Relaxed structures: NbTi3O8

One point defect at a time was put into NbTi3O8: Ti vacancy (site 2 of 3); Nb-on-Ti antisite (site 3 of 3). The perfect cell has 24 atoms. Its lattice was held, and the atoms relaxed.

NbTi3O8 (Pmm2), relaxed in r2SCAN:
{"group": "Pmm2", "cell": {"a": 3.857, "b": 6.069, "c": 8.923}, "sites": [["Nb", "1d", 0.5, 0.5, 0.8632], ["O", "1a", 0, 0, 0.5846], ["O", "1b", 0, 0.5, 0.9179], ["O", "1c", 0.5, 0, 0.411], ["O", "1d", 0.5, 0.5, 0.0876], ["O", "2g", 0, 0.2531, 0.2558], ["O", "2h", 0.5, 0.2512, 0.7434], ["Ti", "1a", 0, 0, 0.3662], ["Ti", "1b", 0, 0.5, 0.146], ["Ti", "1c", 0.5, 0, 0.6252]]}

NbTi3O8 (Pmm2), relaxed in r2SCAN+SOC:
{"group": "Pmm2", "cell": {"a": 3.857, "b": 6.069, "c": 8.92}, "sites": [["Nb", "1b", 0, 0.5, 0.8632], ["O", "1a", 0, 0, 0.411], ["O", "1b", 0, 0.5, 0.0876], ["O", "1c", 0.5, 0, 0.5846], ["O", "1d", 0.5, 0.5, 0.9179], ["O", "2g", 0, 0.2512, 0.7434], ["O", "2h", 0.5, 0.2531, 0.2558], ["Ti", "1a", 0, 0, 0.6252], ["Ti", "1c", 0.5, 0, 0.3663], ["Ti", "1d", 0.5, 0.5, 0.146]]}

A neutral Ti vacancy (site 2 of 3) in NbTi3O8 (Pmm2), 24-atom cell, relaxed in r2SCAN:
{"group": "Fmm2", "cell": {"a": 7.714, "b": 12.138, "c": 17.846}, "sites": [["Nb", "8b", 0.25, 0.25, 0.0721], ["O", "4a", 0, 0, 0.2058], ["O", "4a", 0, 0, 0.6811], ["O", "8b", 0.25, 0.25, 0.4589], ["O", "8c", 0, 0.1273, 0.3667], ["O", "8c", 0, 0.1325, 0.879], ["O", "8c", 0, 0.2408, 0.5451], ["O", "8d", 0.2465, 0, 0.2895], ["O", "16e", 0.2347, 0.1294, 0.1314], ["Ti", "4a", 0, 0, 0.3128], ["Ti", "8c", 0, 0.2474, 0.4272], ["Ti", "8d", 0.2366, 0, 0.6904]]}

A neutral Ti vacancy (site 2 of 3) in NbTi3O8 (Pmm2), 24-atom cell, relaxed in PBEsol:
{"group": "Fmm2", "cell": {"a": 7.695, "b": 12.114, "c": 17.781}, "sites": [["Nb", "8b", 0.25, 0.25, 0.0721], ["O", "4a", 0, 0, 0.2043], ["O", "4a", 0, 0, 0.6813], ["O", "8b", 0.25, 0.25, 0.4586], ["O", "8c", 0, 0.1275, 0.3662], ["O", "8c", 0, 0.133, 0.8786], ["O", "8c", 0, 0.2417, 0.5451], ["O", "8d", 0.2461, 0, 0.2903], ["O", "16e", 0.2361, 0.1296, 0.1319], ["Ti", "4a", 0, 0, 0.3121], ["Ti", "8c", 0, 0.2471, 0.4274], ["Ti", "8d", 0.2372, 0, 0.6908]]}

A neutral Ti vacancy (site 2 of 3) in NbTi3O8 (Pmm2), 24-atom cell, relaxed in r2SCAN+SOC:
{"group": "Fmm2", "cell": {"a": 7.714, "b": 12.139, "c": 17.841}, "sites": [["Nb", "8b", 0.25, 0.25, 0.0721], ["O", "4a", 0, 0, 0.2063], ["O", "4a", 0, 0, 0.6807], ["O", "8b", 0.25, 0.25, 0.4586], ["O", "8c", 0, 0.1279, 0.366], ["O", "8c", 0, 0.1311, 0.8806], ["O", "8c", 0, 0.24, 0.5449], ["O", "8d", 0.2471, 0, 0.2894], ["O", "16e", 0.2342, 0.1295, 0.1314], ["Ti", "4a", 0, 0, 0.3125], ["Ti", "8c", 0, 0.2472, 0.4272], ["Ti", "8d", 0.2365, 0, 0.6903]]}

A neutral Nb-on-Ti antisite (site 3 of 3) in NbTi3O8 (Pmm2), 24-atom cell, relaxed in r2SCAN:
{"group": "Fmm2", "cell": {"a": 7.714, "b": 12.138, "c": 17.846}, "sites": [["Nb", "4a", 0, 0, 0.4355], ["Nb", "8c", 0, 0.2448, 0.8159], ["O", "4a", 0, 0, 0.0458], ["O", "4a", 0, 0, 0.5453], ["O", "8b", 0.25, 0.25, 0.2902], ["O", "8c", 0, 0.1238, 0.8783], ["O", "8c", 0, 0.1265, 0.3753], ["O", "8c", 0, 0.246, 0.7048], ["O", "8d", 0.2475, 0, 0.9587], ["O", "16e", 0.2473, 0.1257, 0.1236], ["Ti", "4a", 0, 0, 0.9386], ["Ti", "8b", 0.25, 0.25, 0.1777], ["Ti", "8d", 0.2464, 0, 0.0694]]}

A neutral Nb-on-Ti antisite (site 3 of 3) in NbTi3O8 (Pmm2), 24-atom cell, relaxed in PBEsol:
{"group": "Fmm2", "cell": {"a": 7.695, "b": 12.114, "c": 17.781}, "sites": [["Nb", "4a", 0, 0, 0.4358], ["Nb", "8c", 0, 0.245, 0.8158], ["O", "4a", 0, 0, 0.046], ["O", "4a", 0, 0, 0.5457], ["O", "8b", 0.25, 0.25, 0.2906], ["O", "8c", 0, 0.1235, 0.878], ["O", "8c", 0, 0.1267, 0.3755], ["O", "8c", 0, 0.246, 0.7046], ["O", "8d", 0.2475, 0, 0.9583], ["O", "16e", 0.2472, 0.1257, 0.1236], ["Ti", "4a", 0, 0, 0.9385], ["Ti", "8b", 0.25, 0.25, 0.1779], ["Ti", "8d", 0.2463, 0, 0.0692]]}

A neutral Nb-on-Ti antisite (site 3 of 3) in NbTi3O8 (Pmm2), 24-atom cell, relaxed in r2SCAN+SOC:
{"group": "Fmm2", "cell": {"a": 7.714, "b": 12.139, "c": 17.841}, "sites": [["Nb", "4a", 0, 0, 0.4354], ["Nb", "8c", 0, 0.2448, 0.8159], ["O", "4a", 0, 0, 0.0458], ["O", "4a", 0, 0, 0.5453], ["O", "8b", 0.25, 0.25, 0.2902], ["O", "8c", 0, 0.1237, 0.8782], ["O", "8c", 0, 0.1264, 0.3752], ["O", "8c", 0, 0.246, 0.7047], ["O", "8d", 0.2475, 0, 0.9587], ["O", "16e", 0.2473, 0.1256, 0.1237], ["Ti", "4a", 0, 0, 0.9385], ["Ti", "8b", 0.25, 0.25, 0.1778], ["Ti", "8d", 0.2464, 0, 0.0694]]}
